TaWMoIr (F-43m)

TaWMoIr was built from TaWMoRu (F-43m; itself made from Ta2MoRu by substitution) by replacing Ru by Ir.

The geometry is from PBEsol (our DFT code, 420 eV cutoff) under symmetry constraints. Values from the machine-learned potential MACE-MPA-0 follow a separate relaxation.

Computing times, on virtual CPUs of a shared Intel Xeon (Granite Rapids) server
Method | k-points | One run
PBEsol (our DFT code) | 10×10×10 | 26 s on 1 CPU
r2SCAN (GPAW) | 10×10×10 | not given
MACE-MPA-0 | n/a | under 1 s on 1 CPU
One run is the wall time to compute the 4-atom cell from scratch, at fixed geometry with those k-points, plus any analysis of its bands, orbitals and charges, which differs between methods.

A machine-learned potential finds that this structure, once disturbed, distorts and gains at least 11 meV per atom. The density of states is a broadened average over interpolated bands, and can be 20% or more from the value at the Fermi level itself. The Fermi velocity is from interpolated bands, which at times puts it 10 to 20% too low.

Formation energy (eV/atom): PBEsol gives −0.083, MACE-MPA-0 gives −0.090
Volume per atom (Å³): PBEsol gives 15.62, MACE-MPA-0 gives 16.04
Bulk modulus (GPa): PBEsol gives 295, MACE-MPA-0 gives 277
Density of states at E_F (states/eV per atom): PBEsol gives 1.01
Shear modulus (GPa): PBEsol gives 90, MACE-MPA-0 gives 41
Debye temperature from elasticity (K): PBEsol gives 306, MACE-MPA-0 gives 209
Highest phonon at Γ (cm⁻¹): PBEsol gives 215, MACE-MPA-0 gives 186
Mean Fermi velocity (10⁵ m/s): PBEsol gives 3.7

It has no band gap in PBEsol, and the states at the Fermi level are mainly W d and Ir d.

At 0 K, PBEsol finds no imaginary vibration at the zone centre.

The crystal is cubic (F-43m). Its primitive cell in extended XYZ format, in Å:
4
Lattice="0 3.1494 3.1494 3.1494 0 3.1494 3.1494 3.1494 0" pbc="T T T"
Mo 3.149 3.149 3.149
Ir 0 0 0
Ta 4.724 4.724 4.724
W 1.575 1.575 1.575